TbFe2SnO6 (Amm2)

The starting structure is that of CaPbTi2O6 (Amm2), with Ca replaced by Tb, Ti replaced by Fe, and Pb replaced by Sn.

Method
VASP relaxed the atoms and the lattice in PBE+U, with PBE PAW potentials (O, Fe_pv, Sn_d, Tb_3), a 520 eV cutoff, Gaussian smearing of 0.05 eV, U = 5.3 eV on Fe d and 4×4×3 k-points along the computed cell's own vectors. r2SCAN was run once at that geometry, with no U, from the same starting spins. The spins are collinear and spin–orbit coupling is left out, so no moment has an orbital part. An atom's moment is the part within a sphere round it, so the atoms' moments needn't add up to the cell's. In a test, such moments on V to Ni lay typically 0.2 to 0.4 μB from measured ordered moments. In a test, a search of spin orders like the one below ended with antiparallel spins for three in four known antiferromagnets, and with parallel ones for seven in eight ferromagnets.

Computing times, on virtual CPUs of a shared Intel Xeon server
Method | k-points | Work | Runs | Total CPU time
PBE+U (VASP) | 4×4×3 | 1 cell of 20 atoms, relaxed | 12 | 2.7 h
r2SCAN (VASP) | 4×4×3 | 1 cell of 20 atoms, fixed geometry | 1 | 32 min
A total includes any relaxation, mostly from another method's geometry, and further runs for band edges, spin states, other properties or references, whose cells and meshes can differ.

The 4f electrons of Tb are frozen in the core, as in Tb³⁺, so no computed moment includes theirs. By Hund's rules the free ion has 9 μB, from spin and orbit together, and a crystal's field can lower that. In a metal, r2SCAN tends to overstate moments. The PBE+U formation energy is against the pure elements, each relaxed by the same method but with no U on Fe. It includes the fitted corrections of Wang et al. (2021) that the Materials Project uses: −0.687 eV for each O and −2.256 eV for each Fe. In a test on known compounds, such values lay typically 0.05 eV per atom from measured enthalpies, and over 0.18 in one case of ten. It doesn't show whether the crystal is stable against other compounds.

Structure
The crystal is orthorhombic (Amm2). Its 20-atom cell in fractional coordinates:
a, b, c = 6.095, 6.095, 7.344 Å; α, β, γ = 90°, 90°, 76.89°
O 0.2199 0.8545 0.25
O 0.8545 0.2199 0.25
O 0.5453 0.064 0
O 0.064 0.5453 0
O 0.3182 0.3182 0.25
O 0.7709 0.7709 0.25
O 0.2199 0.8545 0.75
O 0.8545 0.2199 0.75
O 0.5453 0.064 0.5
O 0.064 0.5453 0.5
O 0.3182 0.3182 0.75
O 0.7709 0.7709 0.75
Fe 0.4754 0.9746 0.25
Fe 0.9746 0.4754 0.25
Fe 0.4754 0.9746 0.75
Fe 0.9746 0.4754 0.75
Sn 0.4282 0.4282 0
Sn 0.4282 0.4282 0.5
Tb 0.941 0.941 0
Tb 0.941 0.941 0.5

Spin moments in μB, without the 4f electrons of Tb, in the same order of atoms:
PBE+U: 0.18 −0.18 0.00 0.00 0.00 0.00 −0.18 0.18 0.00 0.00 0.00 0.00 4.20 −4.20 −4.20 4.20 0.00 0.00 0.00 0.00
r2SCAN: 0.24 −0.24 0.00 0.00 0.00 0.00 −0.24 0.24 0.00 0.00 0.00 0.00 3.93 −3.93 −3.93 3.93 0.00 0.00 0.00 0.00

Results
Property | Method and value
Net spin moment of the 20-atom cell, without the 4f electrons of Tb | PBE+U gives 0.00 μB, r2SCAN gives 0.00 μB
Formation energy | PBE+U gives −2.154 eV/atom
Volume | PBE+U gives 13.28 Å³ per atom

In PBE+U the state given has antiparallel spins that cancel, and no gap or one of under 0.1 eV. Its spins started with sizes of 5 μB on Fe. The cell was doubled to hold this order. The crystal was first relaxed from a start with parallel spins, and two other patterns of signs were then tried at that geometry. The lower lay 71 meV per atom of Fe below the first state, so it was relaxed in its turn and is the one given. The first had parallel spins, with a net moment of 18.00 μB for this cell. An order that wasn't tried may lie lower. The relaxation kept the symmetry of the atoms and their starting spins. Any distortions of under 0.02 Å were then averaged out.